CaIn2S3O (Cm)

CaIn2S3O was modelled from CaBi2O4 (C2/m) by replacing 75% of the O by S in an ordered pattern, then replacing Bi by In.

The geometry is from PBEsol (our DFT code, 420 eV cutoff) under symmetry constraints. Values from the hybrid HSE06 (our DFT code) and the machine-learned potential SevenNet-l3i5 follow a separate relaxation.

Computing times, on virtual CPUs of a shared AMD EPYC server
Method | k-points | One run
PBEsol (our DFT code) | 7×7×4 | 43 s on 1 CPU
r2SCAN (our DFT code) | 7×7×4 | 32 s on 1 CPU
DD-RSH-CAM (our DFT code) | 4×4×2 | 73 s on 1 CPU
HSE06 (our DFT code) | 4×4×3 | 97 s on 1 CPU
HSE06 (VASP) | 4×4×2 | not given
SevenNet-l3i5 | n/a | under 1 s on 1 CPU
One run is the wall time to compute the 7-atom cell from scratch, at fixed geometry with those k-points, plus any analysis of its bands, orbitals and charges, which differs between methods. One run of DD-RSH-CAM (our DFT code) leaves out the run for its permittivity. Semilocal runs correct the energies, forces and stresses of HSE06 (our DFT code) for a coarse k-mesh, and a single run's time leaves them out.

The formation energy's elemental references include the S8 molecule. The HSE06 k-mesh is coarse, which can put its gap about 0.05 eV off.

{"space_group": "Cm (No. 8)", "abc_angstrom": [13.028, 3.757, 6.188], "angles": [90, 105.63, 90], "sites": [["S", "2a", 0.8557, 0, 0.643], ["O", "2a", 0.1633, 0, 0.3451], ["S", "2a", 0.6192, 0, 0.8543], ["S", "2a", 0.3652, 0, 0.129], ["Ca", "2a", 0.0123, 0, 0.07], ["In", "2a", 0.7482, 0, 0.2478], ["In", "2a", 0.2361, 0, 0.7108]]}

Ca has 1 O at 2.23 and 5 S at 2.78 to 2.87 Å.

Property | PBEsol | HSE06 | SevenNet-l3i5
Band gap (eV) | 1.51 | 2.56 | n/a
Formation energy (eV/atom) | −1.243 | −1.294 | −1.203
Volume per atom (Å³) | 20.83 | 21.21 | 21.77
Mean static permittivity | 15.5 | n/a | n/a
Bulk modulus (GPa) | 58 | 60 | 52
Harmonic-mean electron mass (m_e) | 0.254 | 0.275 | n/a

In PBEsol the gap is direct; the valence edge is mainly S p. TASK in the program GPAW has no result, as it didn't converge within the allowed steps.

At 0 K, PBEsol finds no imaginary vibration at the zone centre.